Relaxed structures: Sc4NbCo5

Films of Sc4NbCo5 were cut with (110) or (101) faces. Each has the bulk's composition, and bare surfaces. Indices refer to the conventional cell of the ordered crystal (P4/mmm). On the cubic axes of the simpler crystal in which Sc and Nb aren't told apart, (110) is of the type {110} and (101) is of the type {510}. The in-plane lattice was held at the bulk's, and all atoms relaxed.

Sc4NbCo5 (P4/mmm), spin-polarized, relaxed in PBEsol:
{"group": "P4/mmm", "cell": {"a": 3.074, "c": 15.397}, "sites": [["Co", "1d", 0.5, 0.5, 0.5], ["Co", "2h", 0.5, 0.5, 0.0888], ["Co", "2h", 0.5, 0.5, 0.2975], ["Nb", "1a", 0, 0, 0], ["Sc", "2g", 0, 0, 0.2012], ["Sc", "2g", 0, 0, 0.4001]]}

The (110) surface of Sc4NbCo5 (P4/mmm), 8.7 Å film, spin-polarized, relaxed in r2SCAN:
40
Lattice="15.7751 0 0 0 4.4112 0 0 0 19.5198" pbc="T T F"
Sc 3.082 2.206 6.357
Sc 6.277 2.206 6.433
Sc 9.498 2.206 6.433
Sc 12.693 2.206 6.357
Nb 0 2.206 6.514
Co 4.711 0 6.582
Co 7.888 0 6.577
Co 11.065 0 6.582
Co 1.381 0 6.706
Co 14.394 0 6.706
Sc 3.171 0 8.649
Sc 12.604 0 8.649
Co 1.416 2.206 8.616
Co 4.687 2.206 8.588
Co 7.888 2.206 8.602
Co 11.088 2.206 8.588
Co 14.359 2.206 8.616
Nb 0 0 8.679
Sc 6.303 0 8.665
Sc 9.472 0 8.665
Nb 0 2.206 10.841
Co 1.416 0 10.903
Co 4.687 0 10.932
Co 7.888 0 10.918
Co 11.088 0 10.932
Co 14.359 0 10.903
Sc 3.171 2.206 10.871
Sc 6.303 2.206 10.855
Sc 9.472 2.206 10.855
Sc 12.604 2.206 10.871
Co 1.381 2.206 12.814
Co 14.394 2.206 12.814
Co 4.711 2.206 12.938
Co 7.888 2.206 12.943
Co 11.065 2.206 12.938
Nb 0 0 13.006
Sc 6.277 0 13.087
Sc 9.498 0 13.087
Sc 3.082 0 13.162
Sc 12.693 0 13.162

The (110) surface of Sc4NbCo5 (P4/mmm), 8.7 Å film, spin-polarized, relaxed in PBEsol:
40
Lattice="15.3957 0 0 0 4.3467 0 0 0 19.5198" pbc="T T F"
Sc 3.062 2.173 6.378
Sc 12.334 2.173 6.378
Sc 6.155 2.173 6.451
Sc 9.24 2.173 6.451
Nb 0 2.173 6.557
Co 4.593 0 6.722
Co 7.698 0 6.728
Co 10.803 0 6.722
Co 1.364 0 6.761
Co 14.031 0 6.761
Co 1.379 2.173 8.586
Co 4.574 2.173 8.584
Co 7.698 2.173 8.6
Co 10.821 2.173 8.584
Co 14.017 2.173 8.586
Nb 0 0 8.7
Sc 3.108 0 8.671
Sc 6.157 0 8.692
Sc 9.238 0 8.692
Sc 12.287 0 8.671
Nb 0 2.173 10.82
Sc 3.108 2.173 10.849
Sc 6.157 2.173 10.827
Sc 9.238 2.173 10.827
Sc 12.287 2.173 10.849
Co 1.379 0 10.933
Co 4.574 0 10.936
Co 7.698 0 10.92
Co 10.821 0 10.936
Co 14.017 0 10.933
Co 1.364 2.173 12.759
Co 4.593 2.173 12.798
Co 7.698 2.173 12.792
Co 10.803 2.173 12.798
Co 14.031 2.173 12.759
Nb 0 0 12.963
Sc 3.062 0 13.141
Sc 6.155 0 13.069
Sc 9.24 0 13.069
Sc 12.334 0 13.141

The (101) surface of Sc4NbCo5 (P4/mmm), 12.1 Å film, spin-polarized, relaxed in r2SCAN:
40
Lattice="16.0805 0 0 0 3.1192 0 0 0 24.5207" pbc="T T F"
Sc 8.983 0 6.532
Co 0.897 1.56 6.655
Co 5.062 1.56 6.979
Sc 12.288 0 7.128
Co 7.372 1.56 7.74
Nb 15.483 0 7.756
Sc 2.54 0 8.098
Co 10.485 1.56 8.165
Co 13.681 1.56 8.89
Sc 5.592 0 8.957
Co 0.5 1.56 9.454
Sc 8.675 0 9.556
Co 3.667 1.56 10.04
Sc 11.72 0 10.144
Nb 14.834 0 10.75
Co 6.839 1.56 10.775
Sc 1.879 0 11.271
Co 9.944 1.56 11.382
Sc 4.944 0 11.934
Co 13.108 1.56 12.015
Co 15.974 1.56 12.506
Sc 8.058 0 12.587
Co 3.057 1.56 13.138
Sc 11.122 0 13.249
Co 6.162 1.56 13.745
Nb 14.248 0 13.771
Sc 1.281 0 14.377
Co 9.334 1.56 14.48
Sc 4.326 0 14.965
Co 12.501 1.56 15.067
Sc 7.409 0 15.564
Co 15.4 1.56 15.631
Sc 10.461 0 16.422
Co 2.516 1.56 16.356
Nb 13.598 0 16.765
Co 5.629 1.56 16.781
Sc 0.713 0 17.392
Co 7.94 1.56 17.542
Co 12.104 1.56 17.865
Sc 4.018 0 17.988

The (101) surface of Sc4NbCo5 (P4/mmm), 12.1 Å film, spin-polarized, relaxed in PBEsol:
40
Lattice="15.6995 0 0 0 3.0736 0 0 0 24.5207" pbc="T T F"
Sc 8.736 0 6.621
Co 0.825 1.537 6.844
Sc 11.935 0 7.2
Co 4.382 1.537 7.317
Nb 15.04 0 7.805
Co 7.327 1.537 7.846
Sc 2.478 0 8.209
Co 10.233 1.537 8.245
Sc 5.486 0 8.914
Co 13.327 1.537 8.963
Co 0.445 1.537 9.523
Sc 8.464 0 9.622
Co 3.618 1.537 10.088
Sc 11.433 0 10.182
Nb 14.472 0 10.771
Co 6.669 1.537 10.792
Sc 1.854 0 11.283
Co 9.7 1.537 11.421
Sc 4.845 0 11.907
Co 12.796 1.537 12.027
Co 15.596 1.537 12.493
Sc 7.848 0 12.613
Co 2.993 1.537 13.1
Sc 10.839 0 13.238
Nb 13.921 0 13.749
Co 6.025 1.537 13.729
Sc 1.26 0 14.339
Co 9.075 1.537 14.432
Sc 4.229 0 14.899
Co 12.248 1.537 14.998
Sc 7.207 0 15.607
Co 15.065 1.537 15.558
Sc 10.215 0 16.311
Co 2.46 1.537 16.276
Nb 13.352 0 16.716
Co 5.366 1.537 16.675
Co 8.311 1.537 17.203
Sc 0.758 0 17.321
Co 11.868 1.537 17.677
Sc 3.957 0 17.9
